Relaxed structures: Pb4SSe2Te

The Se and Te atoms of Pb4SSe2Te were arranged in different patterns on the sites that they share. All patterns used one cell of 16 atoms with 6 of these sites, and the atoms and the lattice relaxed.

Pb4SSe2Te (P2/m), relaxed in HSE06:
{"group": "P2/m", "cell": {"a": 7.611, "b": 4.395, "c": 7.612, "beta": 109.5}, "sites": [["Pb", "2m", 0.2491, 0, 0.7393], ["Pb", "2n", 0.2566, 0.5, 0.2645], ["S", "1f", 0, 0.5, 0.5], ["Se", "1e", 0.5, 0.5, 0], ["Se", "1g", 0.5, 0, 0.5], ["Te", "1a", 0, 0, 0]]}

Pb4SSe2Te (P2/m), relaxed in PBEsol:
{"group": "P2/m", "cell": {"a": 7.526, "b": 4.343, "c": 7.527, "beta": 109.48}, "sites": [["Pb", "2m", 0.2615, 0, 0.7512], ["Pb", "2n", 0.265, 0.5, 0.257], ["S", "1e", 0.5, 0.5, 0], ["Se", "1f", 0, 0.5, 0.5], ["Se", "1g", 0.5, 0, 0.5], ["Te", "1a", 0, 0, 0]]}

Pb4SSe2Te (Imma), Imma order with 62% unlike pairs, unstable to distortion according to a learned potential, relaxed in PBEsol:
{"group": "Imma", "cell": {"a": 8.701, "b": 12.307, "c": 8.698}, "sites": [["Pb", "4e", 0, 0.25, 0.0073], ["Pb", "4e", 0, 0.25, 0.4947], ["Pb", "8g", 0.25, 0.0041, 0.25], ["S", "4c", 0.25, 0.25, 0.25], ["Se", "4b", 0, 0, 0.5], ["Se", "4d", 0.25, 0.25, 0.75], ["Te", "4a", 0, 0, 0]]}

Pb4SSe2Te (Imma), Imma order with 62% unlike pairs, unstable to distortion according to a learned potential, relaxed in r2SCAN:
{"group": "Imma", "cell": {"a": 8.816, "b": 12.465, "c": 8.813}, "sites": [["Pb", "4e", 0, 0.25, 0.5044], ["Pb", "4e", 0, 0.25, 0.9929], ["Pb", "8g", 0.25, 0.0041, 0.75], ["S", "4d", 0.25, 0.25, 0.75], ["Se", "4b", 0, 0, 0.5], ["Se", "4c", 0.25, 0.25, 0.25], ["Te", "4a", 0, 0, 0]]}

Pb4SSe2Te (Cmmm), relaxed in HSE06:
{"group": "Cmmm", "cell": {"a": 8.775, "b": 12.411, "c": 4.388}, "sites": [["Pb", "4g", 0.2334, 0, 0], ["Pb", "4j", 0, 0.2417, 0.5], ["S", "2d", 0, 0, 0.5], ["Se", "4e", 0.25, 0.25, 0], ["Te", "2c", 0, 0.5, 0.5]]}

Pb4SSe2Te (Imma), Imma order with 46% unlike pairs, relaxed in HSE06:
{"group": "Imma", "cell": {"a": 8.787, "b": 8.789, "c": 12.433}, "sites": [["Pb", "8h", 0, 0.0058, 0.7549], ["Pb", "8i", 0.2395, 0.25, 0.996], ["S", "4d", 0.25, 0.25, 0.75], ["Se", "4a", 0, 0, 0], ["Se", "4c", 0.25, 0.25, 0.25], ["Te", "4b", 0, 0, 0.5]]}

Pb4SSe2Te (Imma), Imma order with 46% unlike pairs, relaxed in PBEsol:
{"group": "Imma", "cell": {"a": 8.684, "b": 8.692, "c": 12.291}, "sites": [["Pb", "8h", 0, 0.011, 0.7461], ["Pb", "8i", 0.2435, 0.25, 0.5052], ["S", "4b", 0, 0, 0.5], ["Se", "4a", 0, 0, 0], ["Se", "4d", 0.25, 0.25, 0.75], ["Te", "4c", 0.25, 0.25, 0.25]]}

Pb4SSe2Te (Imma), Imma order with 46% unlike pairs, relaxed in r2SCAN:
{"group": "Imma", "cell": {"a": 8.799, "b": 8.802, "c": 12.449}, "sites": [["Pb", "8h", 0, 0.0058, 0.245], ["Pb", "8i", 0.2393, 0.25, 0.004], ["S", "4c", 0.25, 0.25, 0.25], ["Se", "4a", 0, 0, 0], ["Se", "4d", 0.25, 0.25, 0.75], ["Te", "4b", 0, 0, 0.5]]}
